Computed properties of Ti2WSn (Cmcm)

This crystal was built from Ti2NbSn (Cmcm) by replacing Nb by W.

Method
The geometry is from r2SCAN (VASP, 500 eV cutoff) under symmetry constraints. Single-point runs followed with vdW-DF3-opt2 (Quantum ESPRESSO). Values from PBEsol (VASP) and the machine-learned potential MACE-MPA-0 follow a separate relaxation.

Computing times, on virtual CPUs of a shared Intel Xeon server
Method | k-points | One run
r2SCAN (VASP) | 8×8×9 | not given
r2SCAN (GPAW) | 8×8×9 | 6 min on 8 CPUs
PBEsol (VASP) | 8×8×9 | not given
vdW-DF3-opt2 (Quantum ESPRESSO) | 8×8×9 | not given
MACE-MPA-0 | n/a | under 1 s on 1 CPU
One run is the wall time to compute the 8-atom cell from scratch, at fixed geometry with those k-points, plus any analysis of its bands, orbitals and charges, which differs between methods.

vdW-DF3-opt2 is a nonlocal van der Waals functional of the third generation, whose exchange and kernel were fitted together to molecular dimers. The density of states is a broadened average over interpolated bands, and can be 20% or more from the value at the Fermi level itself.

Structure
data_Ti2WSn
_symmetry_space_group_name_H-M 'Cmcm'
_symmetry_Int_Tables_number 63
_cell_length_a 6.302
_cell_length_b 9.488
_cell_length_c 4.592
_cell_angle_alpha 90
_cell_angle_beta 90
_cell_angle_gamma 90
loop_
_atom_site_label
_atom_site_fract_x
_atom_site_fract_y
_atom_site_fract_z
Ti1 0.2571 0.3913 0.25
W1 0 0.1299 0.25
Sn1 0 0.6495 0.25

Properties
Property | r2SCAN | PBEsol | MACE-MPA-0 | vdW-DF3-opt2
Formation energy (eV/atom) | −0.280 | −0.302 | −0.225 | n/a
Volume per atom (Å³) | 17.16 | 16.73 | 16.92 | n/a
Bulk modulus (GPa) | n/a | n/a | 167 | n/a
Density of states at E_F (states/eV per atom) | 0.34 | 0.41 | n/a | 0.42

It has no band gap in r2SCAN, and the states at the Fermi level are mainly Ti d.

Stability
At 0 K, MACE-MPA-0 finds no imaginary vibration in a supercell of 64 atoms.